Relaxed structures: RbCu4Te3

Biaxial strain was applied to RbCu4Te3 in the (001) plane. Positive strain is tensile. Indices refer to the conventional cell of the ordered crystal (P4/mmm). The atoms and the rest of the lattice relaxed, so that the only stress is the imposed one.

RbCu4Te3 (P4/mmm), unstable to distortion according to a learned potential, relaxed in PBEsol (VASP):
{"group": "P4/mmm", "cell": {"a": 4.105, "c": 10.918}, "sites": [["Cu", "4i", 0, 0.5, 0.1552], ["Rb", "1b", 0, 0, 0.5], ["Te", "1a", 0, 0, 0], ["Te", "2h", 0.5, 0.5, 0.2959]]}

RbCu4Te3 (P4/mmm), +1.5% biaxial strain in the (001) plane, relaxed in r2SCAN (VASP):
{"group": "P4/mmm", "cell": {"a": 4.254, "c": 10.695}, "sites": [["Cu", "4i", 0, 0.5, 0.1532], ["Rb", "1b", 0, 0, 0.5], ["Te", "1a", 0, 0, 0], ["Te", "2h", 0.5, 0.5, 0.2911]]}

RbCu4Te3 (P4/mmm), +1.5% biaxial strain in the (001) plane, relaxed in PBEsol (VASP):
{"group": "P4/mmm", "cell": {"a": 4.167, "c": 10.669}, "sites": [["Cu", "4i", 0, 0.5, 0.1548], ["Rb", "1b", 0, 0, 0.5], ["Te", "1a", 0, 0, 0], ["Te", "2h", 0.5, 0.5, 0.2954]]}

RbCu4Te3 (P4/mmm), +3% biaxial strain in the (001) plane, relaxed in r2SCAN (VASP):
{"group": "P4/mmm", "cell": {"a": 4.317, "c": 10.468}, "sites": [["Cu", "4i", 0, 0.5, 0.1517], ["Rb", "1b", 0, 0, 0.5], ["Te", "1a", 0, 0, 0], ["Te", "2h", 0.5, 0.5, 0.2894]]}

RbCu4Te3 (P4/mmm), +3% biaxial strain in the (001) plane, relaxed in PBEsol (VASP):
{"group": "P4/mmm", "cell": {"a": 4.228, "c": 10.434}, "sites": [["Cu", "4i", 0, 0.5, 0.1539], ["Rb", "1b", 0, 0, 0.5], ["Te", "1a", 0, 0, 0], ["Te", "2h", 0.5, 0.5, 0.2943]]}

RbCu4Te3 (P4/mmm), +4.5% biaxial strain in the (001) plane, relaxed in r2SCAN (VASP):
{"group": "P4/mmm", "cell": {"a": 4.38, "c": 10.254}, "sites": [["Cu", "4i", 0, 0.5, 0.1511], ["Rb", "1b", 0, 0, 0.5], ["Te", "1a", 0, 0, 0], ["Te", "2h", 0.5, 0.5, 0.2881]]}

RbCu4Te3 (P4/mmm), +4.5% biaxial strain in the (001) plane, relaxed in PBEsol (VASP):
{"group": "P4/mmm", "cell": {"a": 4.29, "c": 10.204}, "sites": [["Cu", "4i", 0, 0.5, 0.1524], ["Rb", "1b", 0, 0, 0.5], ["Te", "1a", 0, 0, 0], ["Te", "2h", 0.5, 0.5, 0.2927]]}

RbCu4Te3 (P4/mmm), +4.5% biaxial strain in the (001) plane, other dimensions held, relaxed in r2SCAN (VASP):
{"group": "P4/mmm", "cell": {"a": 4.38, "c": 10.917}, "sites": [["Cu", "4i", 0, 0.5, 0.1465], ["Rb", "1b", 0, 0, 0.5], ["Te", "1a", 0, 0, 0], ["Te", "2h", 0.5, 0.5, 0.2777]]}

RbCu4Te3 (P4/mmm), +4.5% biaxial strain in the (001) plane, other dimensions held, relaxed in PBEsol (VASP):
{"group": "P4/mmm", "cell": {"a": 4.29, "c": 10.918}, "sites": [["Cu", "4i", 0, 0.5, 0.1477], ["Rb", "1b", 0, 0, 0.5], ["Te", "1a", 0, 0, 0], ["Te", "2h", 0.5, 0.5, 0.2809]]}
